In7P2As3Sb2 (Cm)

This crystal was modelled from Ga7P2As3Sb2 (Cm; itself made from GaAs by substitution) by replacing Ga by In.

How was it computed?
The geometry is from r2SCAN (VASP, 450 eV cutoff) under symmetry constraints. Single-point runs followed with the hybrid HSE06 (VASP). Values from PBEsol (VASP) and the machine-learned potential PET-OMat-S follow a separate relaxation.

Computing times, on virtual CPUs of a shared Intel Xeon server
Method | k-points | One run
r2SCAN (VASP) | 6×5×6 | 3 min on 16 CPUs
PBEsol (VASP) | 6×5×6 | 4.4 min on 8 CPUs
HSE06 (VASP) | 4×3×4 | 55 min on 16 CPUs
PET-OMat-S | n/a | under 1 s on 1 CPU
One run is the wall time to compute the 14-atom cell from scratch, at fixed geometry with those k-points, plus any analysis of its bands, orbitals and charges, which differs between methods.

Spin-orbit coupling is left out of the properties listed below, though the crystal holds Sb. The formation energy's elemental references include orthorhombic P.

Where are the atoms?
The crystal is monoclinic (Cm). Its primitive cell in POSCAR format:
In7P2As3Sb2
1.0
0 4.3679 0
-1.22 0 6.0439
14.3961 -2.1839 6.0563
P In As Sb
2 7 3 2
Direct
0.2184 0.5339 0.4367
0.3529 0.3961 0.7059
0.0004 0.0039 0.0007
0.572 0.4006 0.144
0.1522 0.8548 0.3044
0.7146 0.3055 0.4291
0.286 0.718 0.572
0.8506 0.1678 0.7012
0.4242 0.5471 0.8484
0.4984 0.2479 0.9969
0.6467 0.105 0.2935
0.7829 0.9699 0.5658
0.076 0.6745 0.1519
0.9247 0.825 0.8495

What does the calculation predict?
Band gap (eV): r2SCAN gives 0.00, HSE06 gives 0.18, PBEsol gives 0.00
Formation energy (eV/atom): r2SCAN gives −0.318, PBEsol gives −0.139, PET-OMat-S gives −0.176
Volume per atom (Å³): r2SCAN gives 29.45, PBEsol gives 29.07, PET-OMat-S gives 30.53
Bulk modulus (GPa): PET-OMat-S gives 46

It has no band gap in r2SCAN.

What is known of its stability?
At 0 K, PET-OMat-S finds no imaginary vibration in a supercell of 56 atoms.